HfTi4C2N3 (Imm2)

The starting structure is that of TiN (Fm-3m), with 1/5 of the Ti replaced by Hf and 2/5 of the N replaced by C in one ordered arrangement.

We optimised the atoms and lattice with plane-wave PBE in VASP, keeping the symmetry. For comparison we relaxed it with the machine-learned potential PET-OMat-S.

Computing times, on virtual CPUs of a shared server
Method | k-points | One run
PBE (VASP) | 11×11×11 | 3.1 min on 6 CPUs
PET-OMat-S | n/a | under 1 s on 1 CPU
One run is the wall time to compute the 10-atom cell from scratch, at fixed geometry with those k-points, plus any analysis of its bands, orbitals and charges, which differs between methods.

The density of states is a broadened average over interpolated bands, and can be 20% or more from the value at the Fermi level itself. The formation energy's elemental references include diamond-cubic C. The k-mesh alone can make changes of about 3% in the density of states, so its trend here is hardly resolved.

{"space_group": "Imm2 (No. 44)", "abc_angstrom": [3.087, 4.34, 15.409], "angles": [90, 90, 90], "sites": [["C", "2b", 0, 0.5, 0.0036], ["C", "2b", 0, 0.5, 0.201], ["N", "2b", 0.5, 0, 0.1004], ["N", "2b", 0.5, 0, 0.2958], ["N", "2b", 0, 0.5, 0.4001], ["Ti", "2a", 0, 0, 0.0059], ["Ti", "2a", 0, 0, 0.6019], ["Ti", "2a", 0, 0, 0.1966], ["Ti", "2a", 0, 0, 0.7942], ["Hf", "2a", 0, 0, 0.4005]]}

At 0 K, PET-OMat-S finds no imaginary vibration in a supercell of 80 atoms.

Property | PBE | PET-OMat-S
Formation energy (eV/atom) | −1.430 | −1.453
Volume per atom (Å³) | 10.32 | 10.34
Bulk modulus (GPa) | n/a | 254
Density of states at E_F (states/eV per atom) | 0.33 | n/a

It has no band gap in PBE, and the states at the Fermi level are mainly Ti d.